Relaxed structures: Mn2Fe5Ni3

In Mn2Fe5Ni3, every Ni atom was replaced by Co, Pd or Pt. Each began in the structure of Mn2Fe5Ni3, and the atoms and the lattice relaxed within its symmetry.

Mn2Fe5Ni3 (P2/m), spin-polarized, relaxed in optPBE-vdW (VASP) (doubtful):
{"group": "P2/m", "cell": {"a": 4.374, "b": 2.504, "c": 10.37, "beta": 98.89}, "sites": [["Fe", "1d", 0.5, 0, 0], ["Fe", "2m", 0.0979, 0, 0.7982], ["Fe", "2m", 0.3004, 0, 0.4022], ["Mn", "2n", 0.2011, 0.5, 0.5968], ["Ni", "1b", 0, 0.5, 0], ["Ni", "2n", 0.4005, 0.5, 0.2005]]}

Mn2Fe5Pt3 (P2/m), spin-polarized, relaxed in optPBE-vdW (VASP) (doubtful):
{"group": "P2/m", "cell": {"a": 4.653, "b": 2.715, "c": 11.008, "beta": 98.52}, "sites": [["Fe", "1d", 0.5, 0, 0], ["Fe", "2m", 0.0876, 0, 0.8002], ["Fe", "2m", 0.3004, 0, 0.408], ["Mn", "2n", 0.1897, 0.5, 0.5977], ["Pt", "1b", 0, 0.5, 0], ["Pt", "2n", 0.4177, 0.5, 0.2099]]}

Mn2Fe5Pt3 (P2/m), held on the lattice of Mn2Fe5Ni3, spin-polarized, relaxed in PBEsol (our DFT code) (doubtful):
{"group": "P2/m", "cell": {"a": 4.289, "b": 2.452, "c": 10.168, "beta": 98.87}, "sites": [["Fe", "1d", 0.5, 0, 0], ["Fe", "2m", 0.0877, 0, 0.786], ["Fe", "2m", 0.2914, 0, 0.4117], ["Mn", "2n", 0.182, 0.5, 0.5933], ["Pt", "1b", 0, 0.5, 0], ["Pt", "2n", 0.4161, 0.5, 0.2103]]}

Mn2Fe5Pt3 (P2/m), held on the lattice of Mn2Fe5Ni3, spin-polarized, relaxed in optPBE-vdW (VASP) (doubtful):
{"group": "P2/m", "cell": {"a": 4.374, "b": 2.504, "c": 10.371, "beta": 98.89}, "sites": [["Fe", "1d", 0.5, 0, 0], ["Fe", "2m", 0.0847, 0, 0.7861], ["Fe", "2m", 0.2941, 0, 0.4118], ["Mn", "2n", 0.1861, 0.5, 0.5938], ["Pt", "1b", 0, 0.5, 0], ["Pt", "2n", 0.4178, 0.5, 0.2103]]}
